Computed properties of MgMn2Ir (Ama2)

The starting structure is that of Mn3Ir (P6_3/mmc), with 1/3 of the Mn replaced by Mg in one ordered arrangement.

How was it computed?
Structure relaxed by PBE in the program VASP. Relaxed separately: the machine-learned potential MACE-MPA-0.

Computing times, on virtual CPUs of a shared server
Method | k-points | One run
PBE (VASP) | 8×7×7 | 2.8 min on 6 CPUs
MACE-MPA-0 | n/a | under 1 s on 1 CPU
One run is the wall time to compute the 8-atom cell from scratch, at fixed geometry with those k-points, plus any analysis of its bands, orbitals and charges, which differs between methods.

The density of states is a broadened average over interpolated bands, and can be 20% or more from the value at the Fermi level itself. The formation energy's elemental references include antiferromagnetic fcc Mn. Bulk MgMn2Ir was computed with parallel spins. At its relaxed geometry under PBE, one antiparallel start ends about 215 meV per magnetic atom lower, so the moment, gap and stability given are not the ground state's.

Where are the atoms?
The crystal is orthorhombic (Ama2). Its primitive cell in POSCAR format:
MgMn2Ir
1.0
4.485 0 0
0 4.8294 2.7825
0 -4.8294 2.7825
Mg Mn Ir
2 4 2
Direct
0.75 0.8334 0.6639
0.25 0.6639 0.8334
0.75 0.3393 0.1698
0.75 0.8361 0.1807
0.25 0.1807 0.8361
0.25 0.1698 0.3393
0.75 0.3207 0.6561
0.25 0.6561 0.3207

What does the calculation predict?
Property | PBE | MACE-MPA-0
Formation energy (eV/atom) | 0.032 | −0.028
Spin moment per atom (μB) | 1.88 | n/a
Volume per atom (Å³) | 15.07 | 14.64
Bulk modulus (GPa) | n/a | 100
Density of states at E_F (states/eV per atom) | 0.98 | n/a

It has no band gap in PBE, and the states at the Fermi level are mainly Mn d and Ir d. In GPAW, PBE gives a formation energy of 0.074 eV/atom.

What is known of its stability?
At 0 K, MACE-MPA-0 finds no imaginary vibration in a supercell of 64 atoms. In PBE it is unstable against its elements.